Relaxed structures: Fe3PtNi2

Shear strain was applied to Fe3PtNi2 between [001] and [100]. The strain is the decrease of the right angle between them, in hundredths of a radian. Indices refer to the conventional cell of the ordered crystal (Cmmm). On the tetragonal axes of the simpler crystal in which Ni and Pt aren't told apart, [001] is of the type <001> and [100] is of the type <110>. Only the atoms relaxed in the strained cells.

Fe3PtNi2 (Cmmm), +1.2% shear strain between [001] and [100], spin-polarized, relaxed in PBEsol (VASP):
{"group": "C2/m", "cell": {"a": 3.605, "b": 10.702, "c": 3.633, "beta": 90.69}, "sites": [["Fe", "2a", 0, 0, 0], ["Fe", "4g", 0, 0.328, 0], ["Ni", "4h", 0, 0.1709, 0.5], ["Pt", "2d", 0, 0.5, 0.5]]}

Fe3PtNi2 (Cmmm), +2.4% shear strain between [001] and [100], spin-polarized, relaxed in PBEsol (VASP):
{"group": "C2/m", "cell": {"a": 3.606, "b": 10.702, "c": 3.634, "beta": 91.38}, "sites": [["Fe", "2a", 0, 0, 0], ["Fe", "4g", 0, 0.3279, 0], ["Ni", "4h", 0, 0.1709, 0.5], ["Pt", "2d", 0, 0.5, 0.5]]}

Fe3PtNi2 (Cmmm), +3.6% shear strain between [001] and [100], spin-polarized, relaxed in PBEsol (VASP):
{"group": "C2/m", "cell": {"a": 3.606, "b": 10.702, "c": 3.634, "beta": 92.06}, "sites": [["Fe", "2a", 0, 0, 0], ["Fe", "4g", 0, 0.3279, 0], ["Ni", "4h", 0, 0.1709, 0.5], ["Pt", "2d", 0, 0.5, 0.5]]}
